Relaxed structures: W3MoS6Se2

One point defect at a time was put into W3MoS6Se2: S vacancy (site 2 of 3); W-on-Se antisite; W vacancy (next to 3 S and 3 Se). The perfect cell has 36 atoms. Its lattice was held, and the atoms relaxed.

W3MoS6Se2 (P-6m2), relaxed in r2SCAN+rVV10:
{"group": "P-6m2", "cell": {"a": 3.202, "c": 25.278}, "sites": [["Mo", "1d", "1/3", "2/3", 0.5], ["S", "2h", "1/3", "2/3", 0.1845], ["S", "2i", "2/3", "1/3", 0.0614], ["S", "2i", "2/3", "1/3", 0.4388], ["Se", "2h", "1/3", "2/3", 0.3131], ["W", "1c", "1/3", "2/3", 0], ["W", "2i", "2/3", "1/3", 0.2454]]}

W3MoS6Se2 (P-6m2), relaxed in rVV10:
{"group": "P-6m2", "cell": {"a": 3.248, "c": 25.279}, "sites": [["Mo", "1f", "2/3", "1/3", 0.5], ["S", "2h", "1/3", "2/3", 0.0622], ["S", "2h", "1/3", "2/3", 0.438], ["S", "2i", "2/3", "1/3", 0.1833], ["Se", "2i", "2/3", "1/3", 0.3141], ["W", "1e", "2/3", "1/3", 0], ["W", "2h", "1/3", "2/3", 0.2451]]}

A neutral S vacancy (site 2 of 3) in W3MoS6Se2 (P-6m2), 36-atom cell, relaxed in r2SCAN+rVV10:
{"group": "P31m", "cell": {"a": 5.547, "c": 25.278}, "sites": [["Mo", "1a", 0, 0, 0.5001], ["Mo", "2b", "1/3", "2/3", 0.5001], ["S", "1a", 0, 0, 0.1842], ["S", "2b", "1/3", "2/3", 0.1842], ["S", "2b", "1/3", "2/3", 0.8159], ["S", "3c", 0, 0.6666, 0.0607], ["S", "3c", 0, 0.6666, 0.4389], ["S", "3c", 0, 0.6667, 0.5613], ["S", "3c", 0, 0.6671, 0.9379], ["Se", "1a", 0, 0, 0.3128], ["Se", "1a", 0, 0, 0.6877], ["Se", "2b", "1/3", "2/3", 0.3128], ["Se", "2b", "1/3", "2/3", 0.6886], ["W", "1a", 0, 0, 0.9993], ["W", "2b", "1/3", "2/3", 0.9992], ["W", "3c", 0, 0.6667, 0.2451], ["W", "3c", 0, 0.6741, 0.7554]]}

A neutral S vacancy (site 2 of 3) in W3MoS6Se2 (P-6m2), 36-atom cell, relaxed in rVV10:
{"group": "P31m", "cell": {"a": 5.625, "c": 25.279}, "sites": [["Mo", "1a", 0, 0, 0.5001], ["Mo", "2b", "1/3", "2/3", 0.5001], ["S", "1a", 0, 0, 0.183], ["S", "2b", "1/3", "2/3", 0.183], ["S", "2b", "1/3", "2/3", 0.8173], ["S", "3c", 0, 0.6666, 0.0614], ["S", "3c", 0, 0.6666, 0.4381], ["S", "3c", 0, 0.6667, 0.5621], ["S", "3c", 0, 0.6671, 0.9369], ["Se", "1a", 0, 0, 0.3138], ["Se", "1a", 0, 0, 0.6868], ["Se", "2b", "1/3", "2/3", 0.3138], ["Se", "2b", "1/3", "2/3", 0.6879], ["W", "1a", 0, 0, 0.9992], ["W", "2b", "1/3", "2/3", 0.9991], ["W", "3c", 0, 0.6667, 0.2448], ["W", "3c", 0, 0.6746, 0.7561]]}

A neutral W-on-Se antisite in W3MoS6Se2 (P-6m2), 36-atom cell, spin-polarized, relaxed in r2SCAN+rVV10:
{"group": "P31m", "cell": {"a": 5.547, "c": 25.278}, "sites": [["Mo", "1a", 0, 0, 0.504], ["Mo", "2b", "1/3", "2/3", 0.5053], ["S", "1a", 0, 0, 0.1863], ["S", "1a", 0, 0, 0.8138], ["S", "2b", "1/3", "2/3", 0.1863], ["S", "2b", "1/3", "2/3", 0.8102], ["S", "3c", 0, 0.6648, 0.4437], ["S", "3c", 0, 0.6665, 0.9371], ["S", "3c", 0, 0.6667, 0.06], ["S", "3c", 0, 0.6714, 0.5661], ["Se", "1a", 0, 0, 0.3151], ["Se", "2b", "1/3", "2/3", 0.315], ["Se", "2b", "1/3", "2/3", 0.6817], ["W", "1a", 0, 0, 0.6742], ["W", "1a", 0, 0, 0.9985], ["W", "2b", "1/3", "2/3", 0.9986], ["W", "3c", 0, 0.6667, 0.2473], ["W", "3c", 0, 0.6809, 0.7503]]}

A neutral W-on-Se antisite in W3MoS6Se2 (P-6m2), 36-atom cell, spin-polarized, relaxed in rVV10 (doubtful):
{"group": "P31m", "cell": {"a": 5.625, "c": 25.279}, "sites": [["Mo", "1a", 0, 0, 0.5024], ["Mo", "2b", "1/3", "2/3", 0.5036], ["S", "1a", 0, 0, 0.1846], ["S", "1a", 0, 0, 0.8172], ["S", "2b", "1/3", "2/3", 0.1846], ["S", "2b", "1/3", "2/3", 0.8127], ["S", "3c", 0, 0.6651, 0.4413], ["S", "3c", 0, 0.6664, 0.937], ["S", "3c", 0, 0.6667, 0.0615], ["S", "3c", 0, 0.6713, 0.5653], ["Se", "1a", 0, 0, 0.3155], ["Se", "2b", "1/3", "2/3", 0.3155], ["Se", "2b", "1/3", "2/3", 0.6817], ["W", "1a", 0, 0, 0.6768], ["W", "1a", 0, 0, 0.9992], ["W", "2b", "1/3", "2/3", 0.9993], ["W", "3c", 0, 0.6667, 0.2464], ["W", "3c", 0, 0.6841, 0.7518]]}

A neutral W vacancy (next to 3 S and 3 Se) in W3MoS6Se2 (P-6m2), 36-atom cell, spin-polarized, relaxed in r2SCAN+rVV10:
{"group": "P31m", "cell": {"a": 5.547, "c": 25.278}, "sites": [["Mo", "3c", 0, 0.3335, 0.5], ["S", "1a", 0, 0, 0.0597], ["S", "1a", 0, 0, 0.4389], ["S", "1a", 0, 0, 0.5613], ["S", "1a", 0, 0, 0.9371], ["S", "2b", "1/3", "2/3", 0.0598], ["S", "2b", "1/3", "2/3", 0.4388], ["S", "2b", "1/3", "2/3", 0.5612], ["S", "2b", "1/3", "2/3", 0.9369], ["S", "3c", 0, 0.3333, 0.1834], ["S", "3c", 0, 0.3371, 0.8164], ["Se", "3c", 0, 0.3333, 0.3121], ["Se", "3c", 0, 0.339, 0.6899], ["W", "1a", 0, 0, 0.2444], ["W", "2b", "1/3", "2/3", 0.2444], ["W", "2b", "1/3", "2/3", 0.7606], ["W", "3c", 0, 0.3335, 0.9983]]}

A neutral W vacancy (next to 3 S and 3 Se) in W3MoS6Se2 (P-6m2), 36-atom cell, spin-polarized, relaxed in rVV10:
{"group": "P31m", "cell": {"a": 5.625, "c": 25.279}, "sites": [["Mo", "3c", 0, 0.3336, 0.4997], ["S", "1a", 0, 0, 0.0611], ["S", "1a", 0, 0, 0.4378], ["S", "1a", 0, 0, 0.5619], ["S", "1a", 0, 0, 0.9367], ["S", "2b", "1/3", "2/3", 0.0611], ["S", "2b", "1/3", "2/3", 0.4377], ["S", "2b", "1/3", "2/3", 0.5618], ["S", "2b", "1/3", "2/3", 0.9366], ["S", "3c", 0, 0.3333, 0.1823], ["S", "3c", 0, 0.336, 0.8171], ["Se", "3c", 0, 0.3333, 0.3131], ["Se", "3c", 0, 0.3368, 0.6887], ["W", "1a", 0, 0, 0.244], ["W", "2b", "1/3", "2/3", 0.244], ["W", "2b", "1/3", "2/3", 0.7609], ["W", "3c", 0, 0.3335, 0.9989]]}
